Relaxed structures: CdSe

The amount of Sb in CdSe was varied, by putting it in place of one Se atom in cells of 36, 16 and 8 atoms. In each cell the atoms and the lattice relaxed.

Sb substituting for Se in CdSe (P63mc), 5.56% Sb, relaxed in r2SCAN (VASP):
{"group": "R3m", "cell": {"a": 13.028, "c": 21.469}, "sites": [["Cd", "3a", 0, 0, 0.0559], ["Cd", "3a", 0, 0, 0.3881], ["Cd", "3a", 0, 0, 0.7268], ["Cd", "9b", 0.22, 0.44, 0.2171], ["Cd", "9b", 0.2216, 0.4432, 0.5581], ["Cd", "9b", 0.2222, 0.4444, 0.8882], ["Cd", "18c", 0.0032, 0.336, 0.3884], ["Sb", "3a", 0, 0, 0.5994], ["Se", "3a", 0, 0, 0.2631], ["Se", "3a", 0, 0, 0.9317], ["Se", "9b", 0.2212, 0.4423, 0.0936], ["Se", "9b", 0.2214, 0.4427, 0.4344], ["Se", "9b", 0.2219, 0.4438, 0.7637], ["Se", "18c", 0.0005, 0.3321, 0.2641]]}

Sb substituting for Se in CdSe (P63mc), 5.56% Sb, relaxed in LDA (GPAW):
{"group": "R3m", "cell": {"a": 12.716, "c": 21.002}, "sites": [["Cd", "3a", 0, 0, 0.0558], ["Cd", "3a", 0, 0, 0.3881], ["Cd", "3a", 0, 0, 0.7267], ["Cd", "9b", 0.2202, 0.4405, 0.2172], ["Cd", "9b", 0.2214, 0.4429, 0.5582], ["Cd", "9b", 0.2222, 0.4444, 0.8879], ["Cd", "18c", 0.0033, 0.336, 0.3882], ["Sb", "3a", 0, 0, 0.5996], ["Se", "3a", 0, 0, 0.2632], ["Se", "3a", 0, 0, 0.9317], ["Se", "9b", 0.2211, 0.4422, 0.0938], ["Se", "9b", 0.2215, 0.443, 0.4345], ["Se", "9b", 0.2219, 0.4438, 0.7637], ["Se", "18c", 0.0007, 0.3322, 0.2641]]}

Sb substituting for Se in CdSe (P63mc), 12.5% Sb, relaxed in r2SCAN (VASP):
16
Lattice="-4.3377 0.0037 -7.255 4.3377 0.0037 -7.255 4.3377 -7.5153 0.0041" pbc="T T T"
Se 2.169 -1.278 -11.912
Se 4.339 -4.979 -11.804
Cd 2.169 -6.227 -10.886
Cd 0.057 -2.498 -10.849
Sb 6.507 -6.302 -8.228
Se 2.169 -6.242 -8.187
Se 0.042 -2.488 -8.168
Se 4.296 -2.488 -8.168
Cd -2.169 -1.258 -7.332
Cd 0.03 -4.971 -7.199
Cd 4.308 -4.971 -7.199
Cd 2.169 -1.295 -7.058
Se 4.337 -4.982 -4.549
Se 2.169 -1.276 -4.411
Cd 2.169 -6.302 -3.708
Cd -0.057 -2.502 -3.594

Sb substituting for Se in CdSe (P63mc), 12.5% Sb, relaxed in LDA (GPAW):
16
Lattice="-4.2338 0.0022 -7.0937 4.2338 0.0022 -7.0937 4.2338 -7.3289 0.0026" pbc="T T T"
Se 2.117 -1.248 -11.654
Se 4.237 -4.858 -11.546
Cd 2.117 -6.072 -10.641
Cd 0.059 -2.438 -10.604
Sb 6.351 -6.151 -8.048
Se 2.117 -6.084 -8.008
Se 0.044 -2.426 -7.988
Se 4.19 -2.426 -7.988
Cd -2.117 -1.227 -7.175
Cd 0.024 -4.85 -7.041
Cd 4.209 -4.85 -7.041
Cd 2.117 -1.265 -6.893
Se 4.231 -4.861 -4.452
Se 2.117 -1.247 -4.309
Cd 2.117 -6.149 -3.625
Cd -0.059 -2.44 -3.51

Sb substituting for Se in CdSe (P63mc), 25% Sb, relaxed in r2SCAN (VASP):
8
Lattice="4.3086 0 0 -2.1543 3.7314 0 0 0 14.9111" pbc="T T T"
Se 0 2.488 2.614
Cd 2.154 1.244 3.576
Sb 2.154 1.244 6.397
Cd 0 2.488 7.744
Se 0 2.488 10.377
Cd 2.154 1.244 11.31
Se 2.154 1.244 13.953
Cd 0 2.488 14.882

Sb substituting for Se in CdSe (P63mc), 25% Sb, relaxed in LDA (GPAW):
8
Lattice="4.203 0 0 -2.1015 3.6399 0 0 0 14.5744" pbc="T T T"
Se 0 2.427 2.56
Cd 2.101 1.213 3.507
Sb 2.101 1.213 6.25
Cd 0 2.427 7.563
Se 0 2.427 10.134
Cd 2.101 1.213 11.053
Se 2.101 1.213 13.637
Cd 0 2.427 14.55

Sb substituting for Se in CdSe (P63mc), 25% Sb, relaxed in rSCAN (GPAW):
8
Lattice="4.2997 0 0 -2.1499 3.7237 0 0 0 14.87" pbc="T T T"
Se 0 2.482 2.605
Cd 2.15 1.241 3.564
Sb 2.15 1.241 6.38
Cd 0 2.482 7.725
Se 0 2.482 10.35
Cd 2.15 1.241 11.279
Se 2.15 1.241 13.915
Cd 0 2.482 14.84
